Relaxed structures: RbBeF3

Films of RbBeF3 with (001) faces were cut to different thicknesses. Each has the bulk's composition, and bare surfaces. The in-plane lattice was held at the bulk's, and all atoms relaxed.

RbBeF3 (P212121), relaxed in PBEsol:
{"group": "P2_12_12_1", "cell": {"a": 4.605, "b": 5.684, "c": 12.529}, "sites": [["Be", "4a", 0.1786, 0.7957, 0.569], ["F", "4a", 0.1596, 0.279, 0.9614], ["F", "4a", 0.2402, 0.62, 0.6573], ["F", "4a", 0.2434, 0.0518, 0.5939], ["Rb", "4a", 0.2349, 0.1854, 0.3587]]}

RbBeF3 (P212121), relaxed in r2SCAN:
{"group": "P2_12_12_1", "cell": {"a": 4.612, "b": 5.71, "c": 12.285}, "sites": [["Be", "4a", 0.1674, 0.7868, 0.5701], ["F", "4a", 0.1709, 0.2761, 0.9593], ["F", "4a", 0.2307, 0.6014, 0.6546], ["F", "4a", 0.2367, 0.0365, 0.6019], ["Rb", "4a", 0.2282, 0.1935, 0.3576]]}

RbBeF3 (P212121), relaxed in r2SCAN+D3(BJ):
{"group": "P2_12_12_1", "cell": {"a": 4.603, "b": 5.704, "c": 11.922}, "sites": [["Be", "4a", 0.1578, 0.7756, 0.5718], ["F", "4a", 0.1829, 0.2697, 0.9554], ["F", "4a", 0.2252, 0.5765, 0.6511], ["F", "4a", 0.2305, 0.0187, 0.6135], ["Rb", "4a", 0.2226, 0.2071, 0.3563]]}

The (001) surface of RbBeF3 (P212121), 6.3 Å film, relaxed in HSE06:
10
Lattice="4.6473 0 0 0 5.7547 0 0 0 16.941" pbc="T T F"
F 1.213 0.667 6.515
Rb 3.574 4.715 6.745
F 1.206 3.154 7.299
Be 1.481 1.685 7.585
F 3.028 1.588 8.01
F 0.704 1.289 8.931
Be 3.805 1.192 9.356
F 3.53 5.478 9.642
Rb 1.25 3.917 10.196
F 3.536 2.211 10.426

The (001) surface of RbBeF3 (P212121), 6.3 Å film, relaxed in PBEsol:
10
Lattice="4.6041 0 0 0 5.684 0 0 0 16.941" pbc="T T F"
F 1.192 0.641 6.522
Rb 3.526 4.658 6.778
F 1.177 3.139 7.324
Be 1.473 1.664 7.592
F 3.037 1.589 7.979
F 0.735 1.253 8.962
Be 3.775 1.178 9.349
F 3.479 5.387 9.617
Rb 1.224 3.868 10.163
F 3.494 2.201 10.419

The (001) surface of RbBeF3 (P212121), 6.3 Å film, relaxed in r2SCAN:
10
Lattice="4.6118 0 0 0 5.7108 0 0 0 16.941" pbc="T T F"
F 1.197 0.631 6.546
Rb 3.526 4.656 6.783
F 1.173 3.126 7.324
Be 1.481 1.661 7.601
F 3.046 1.599 7.976
F 0.74 1.256 8.965
Be 3.787 1.194 9.34
F 3.479 5.44 9.617
Rb 1.22 3.911 10.158
F 3.503 2.225 10.395

The (001) surface of RbBeF3 (P212121), 6.3 Å film, relaxed in r2SCAN+D3(BJ):
10
Lattice="4.6035 0 0 0 5.7059 0 0 0 16.941" pbc="T T F"
F 1.193 0.629 6.549
Rb 3.517 4.648 6.787
F 1.169 3.123 7.329
Be 1.479 1.659 7.603
F 3.045 1.6 7.972
F 0.744 1.253 8.969
Be 3.781 1.194 9.338
F 3.47 5.435 9.612
Rb 1.215 3.911 10.154
F 3.495 2.224 10.392

The (001) surface of RbBeF3 (P212121), 12.5 Å film, relaxed in HSE06:
20
Lattice="4.6473 0 0 0 5.7547 0 0 0 23.2042" pbc="T T F"
F 1.222 0.652 6.482
Rb 3.57 4.702 6.691
F 1.201 3.152 7.202
Be 1.48 1.698 7.527
F 3.028 1.621 7.968
F 0.702 1.324 8.881
Be 3.811 1.187 9.283
F 3.539 5.474 9.563
Rb 1.247 3.942 10.217
F 3.527 2.144 10.419
F 1.12 5.022 12.785
Rb 3.4 1.064 12.987
F 1.108 2.597 13.641
Be 0.836 4.064 13.921
F 3.946 4.202 14.323
F 1.62 4.498 15.236
Be 3.168 4.576 15.677
F 3.446 0.274 16.002
Rb 1.078 1.824 16.513
F 3.425 3.53 16.722

The (001) surface of RbBeF3 (P212121), 12.5 Å film, relaxed in PBEsol:
20
Lattice="4.6041 0 0 0 5.684 0 0 0 23.2042" pbc="T T F"
F 1.202 0.629 6.529
Rb 3.523 4.647 6.766
F 1.174 3.138 7.274
Be 1.472 1.677 7.576
F 3.039 1.616 7.979
F 0.735 1.283 8.954
Be 3.784 1.171 9.319
F 3.489 5.385 9.591
Rb 1.225 3.892 10.227
F 3.489 2.141 10.45
F 1.115 4.983 12.754
Rb 3.379 1.05 12.977
F 1.115 2.543 13.614
Be 0.82 4.013 13.885
F 3.869 4.125 14.25
F 1.565 4.458 15.225
Be 3.132 4.519 15.628
F 3.43 0.296 15.93
Rb 1.081 1.805 16.438
F 3.402 3.471 16.675

The (001) surface of RbBeF3 (P212121), 12.5 Å film, relaxed in r2SCAN:
20
Lattice="4.6118 0 0 0 5.7108 0 0 0 23.2042" pbc="T T F"
F 1.216 0.607 6.595
Rb 3.54 4.634 6.838
F 1.191 3.112 7.329
Be 1.497 1.657 7.629
F 3.066 1.596 8.009
F 0.758 1.268 9.001
Be 3.814 1.201 9.358
F 3.495 5.468 9.699
Rb 1.233 3.93 10.267
F 3.522 2.226 10.431
F 1.09 5.081 12.773
Rb 3.378 1.074 12.937
F 1.117 2.613 13.505
Be 0.798 4.057 13.846
F 3.854 4.123 14.203
F 1.546 4.452 15.195
Be 3.115 4.512 15.575
F 3.421 0.256 15.875
Rb 1.072 1.778 16.366
F 3.396 3.462 16.61

The (001) surface of RbBeF3 (P212121), 12.5 Å film, relaxed in r2SCAN+D3(BJ):
20
Lattice="4.6035 0 0 0 5.7059 0 0 0 23.2042" pbc="T T F"
F 1.233 0.582 6.658
Rb 3.559 4.608 6.919
F 1.218 3.091 7.388
Be 1.525 1.636 7.685
F 3.098 1.57 8.044
F 0.794 1.253 9.061
Be 3.839 1.216 9.407
F 3.505 5.497 9.801
Rb 1.252 3.941 10.308
F 3.545 2.283 10.436
F 1.058 5.136 12.769
Rb 3.352 1.088 12.896
F 1.098 2.644 13.403
Be 0.765 4.069 13.797
F 3.809 4.106 14.143
F 1.505 4.423 15.16
Be 3.079 4.489 15.519
F 3.385 0.238 15.816
Rb 1.044 1.755 16.285
F 3.37 3.435 16.546

The (001) surface of RbBeF3 (P212121), 18.8 Å film, relaxed in HSE06:
30
Lattice="4.6473 0 0 0 5.7547 0 0 0 29.4673" pbc="T T F"
F 1.214 0.651 6.438
Rb 3.563 4.699 6.649
F 1.196 3.15 7.158
Be 1.473 1.696 7.482
F 3.022 1.615 7.922
F 0.696 1.323 8.837
Be 3.805 1.188 9.238
F 3.533 5.477 9.526
Rb 1.242 3.94 10.179
F 3.522 2.151 10.37
F 1.12 5.037 12.749
Rb 3.415 1.069 12.934
F 1.127 2.598 13.543
Be 0.85 4.051 13.862
F 3.958 4.166 14.283
F 1.635 4.466 15.185
Be 3.174 4.581 15.605
F 3.451 0.279 15.924
Rb 1.092 1.808 16.533
F 3.444 3.595 16.718
F 1.198 0.726 19.098
Rb 3.566 4.692 19.288
F 1.21 3.155 19.941
Be 1.482 1.69 20.229
F 3.02 1.555 20.63
F 0.698 1.262 21.545
Be 3.797 1.181 21.985
F 3.52 5.482 22.309
Rb 1.24 3.933 22.818
F 3.538 2.227 23.03

The (001) surface of RbBeF3 (P212121), 18.8 Å film, relaxed in PBEsol:
30
Lattice="4.6041 0 0 0 5.684 0 0 0 29.4673" pbc="T T F"
F 1.198 0.624 6.526
Rb 3.52 4.642 6.766
F 1.172 3.133 7.273
Be 1.469 1.671 7.574
F 3.036 1.608 7.975
F 0.733 1.277 8.951
Be 3.781 1.169 9.316
F 3.485 5.384 9.596
Rb 1.222 3.887 10.23
F 3.488 2.145 10.442
F 1.109 4.993 12.757
Rb 3.387 1.052 12.965
F 1.125 2.542 13.564
Be 0.827 4 13.869
F 3.874 4.095 14.252
F 1.572 4.431 15.215
Be 3.129 4.526 15.598
F 3.427 0.3 15.903
Rb 1.085 1.79 16.502
F 3.412 3.533 16.71
F 1.185 0.697 19.025
Rb 3.524 4.639 19.237
F 1.183 3.142 19.871
Be 1.479 1.673 20.151
F 3.035 1.565 20.516
F 0.734 1.234 21.492
Be 3.771 1.171 21.894
F 3.474 5.393 22.194
Rb 1.217 3.884 22.701
F 3.5 2.218 22.942

The (001) surface of RbBeF3 (P212121), 18.8 Å film, relaxed in r2SCAN:
30
Lattice="4.6118 0 0 0 5.7108 0 0 0 29.4673" pbc="T T F"
F 1.219 0.599 6.657
Rb 3.545 4.626 6.902
F 1.197 3.105 7.392
Be 1.503 1.649 7.691
F 3.072 1.586 8.067
F 0.764 1.261 9.063
Be 3.819 1.198 9.418
F 3.498 5.467 9.767
Rb 1.235 3.927 10.333
F 3.525 2.229 10.485
F 1.061 5.124 12.829
Rb 3.355 1.1 12.99
F 1.09 2.643 13.486
Be 0.772 4.07 13.872
F 3.824 4.131 14.236
F 1.519 4.435 15.231
Be 3.078 4.496 15.595
F 3.396 0.213 15.981
Rb 1.049 1.755 16.477
F 3.367 3.442 16.639
F 1.22 0.627 18.982
Rb 3.541 4.639 19.134
F 1.192 3.1 19.7
Be 1.513 1.658 20.049
F 3.07 1.594 20.404
F 0.766 1.269 21.4
Be 3.808 1.206 21.776
F 3.503 5.462 22.075
Rb 1.24 3.94 22.566
F 3.525 2.256 22.81

The (001) surface of RbBeF3 (P212121), 18.8 Å film, relaxed in r2SCAN+D3(BJ):
30
Lattice="4.6035 0 0 0 5.7059 0 0 0 29.4673" pbc="T T F"
F 1.231 0.577 6.794
Rb 3.559 4.6 7.056
F 1.218 3.085 7.526
Be 1.524 1.629 7.821
F 3.098 1.562 8.177
F 0.793 1.247 9.198
Be 3.838 1.212 9.541
F 3.501 5.495 9.941
Rb 1.247 3.942 10.448
F 3.541 2.285 10.564
F 1.022 5.207 12.89
Rb 3.314 1.138 13.027
F 1.053 2.7 13.432
Be 0.721 4.105 13.877
F 3.759 4.144 14.214
F 1.458 4.414 15.253
Be 3.023 4.453 15.591
F 3.355 0.153 16.035
Rb 1.012 1.715 16.44
F 3.323 3.352 16.577
F 1.24 0.568 18.904
Rb 3.548 4.617 19.02
F 1.2 3.064 19.526
Be 1.536 1.641 19.926
F 3.095 1.606 20.27
F 0.796 1.291 21.29
Be 3.826 1.224 21.646
F 3.52 5.474 21.941
Rb 1.257 3.959 22.411
F 3.533 2.276 22.674
